Magnetic moments of Ag2VO3F (C2/c)

The starting structure is that of Ag2PO3F (C2/c), with P replaced by V.

VASP relaxed the atoms and the lattice in PBE+U, with PBE PAW potentials (O, F, V_pv, Ag), a 520 eV cutoff, Gaussian smearing of 0.05 eV, U = 3.25 eV on V d and 5×5×2 k-points along the computed cell's own vectors. r2SCAN was run once at that geometry, with no U, from the same starting spins. The spins are collinear and spin–orbit coupling is left out, so no moment has an orbital part. An atom's moment is the part within a sphere round it, so the atoms' moments needn't add up to the cell's.

Computing times, on virtual CPUs of a shared Intel Xeon server
Method | k-points | Work | Runs | Total CPU time
PBE+U (VASP) | 5×5×2 | 1 cell of 28 atoms, relaxed | 4 | 9.7 h
r2SCAN (VASP) | 5×5×2 | 1 cell of 28 atoms, fixed geometry | 1 | 5.8 h
A total includes any relaxation, mostly from another method's geometry, and further runs for band edges, spin states, other properties or references, whose cells and meshes can differ.

The PBE+U formation energy is against the pure elements, each relaxed by the same method but with no U on V. It includes the fitted corrections of Wang et al. (2021) that the Materials Project uses: −0.687 eV for each O, −0.462 eV for each F and −1.700 eV for each V. In a test on known compounds, such values lay typically 0.05 eV per atom from measured enthalpies, and over 0.18 in one case of ten. It doesn't show whether the crystal is stable against other compounds.

The crystal is monoclinic, C2/c (No. 15), with a = 10.231 Å, b = 5.643 Å, c = 15.404 Å, β = 101.7°. These and the sites are of the conventional cell, and the computed one has 28 atoms.

Element | Site | Position | Spin moment in PBE+U (μB) | Spin moment in r2SCAN (μB)
O | 8f | 0.3291, 0.2012, 0.1919 | 0.00 | 0.00
O | 8f | 0.0481, 0.2804, 0.3532 | 0.00 | 0.00
O | 8f | 0.1735, 0.1550, 0.5906 | 0.00 | 0.00
F | 8f | 0.3640, 0.1182, 0.0118 | 0.00 | 0.00
V | 8f | 0.3271, 0.0173, 0.6120 | 0.00 | 0.00
Ag | 8f | 0.1569, 0.4891, 0.1655 | 0.00 | 0.00
Ag | 4e | 0, 0.0279, 3/4 | 0.00 | 0.00
Ag | 4a | 0, 0, 0 | 0.00 | 0.00

Property | Method and value
Net spin moment of the 28-atom cell | PBE+U gives 0.00 μB, r2SCAN gives 0.00 μB
Formation energy | PBE+U gives −1.599 eV/atom
Volume | PBE+U gives 15.55 Å³ per atom

In PBE+U the state given has no atom with a moment of 0.1 μB or more, and a gap at the computed k-points. Its spins started with sizes of 3 μB on V. The crystal was first relaxed from a start with parallel spins, and two other patterns of signs were then tried at that geometry. Both ended with much the same moments as the first. An order that wasn't tried may lie lower. The relaxation kept the symmetry of the atoms and their starting spins. Any distortions of under 0.02 Å were then averaged out.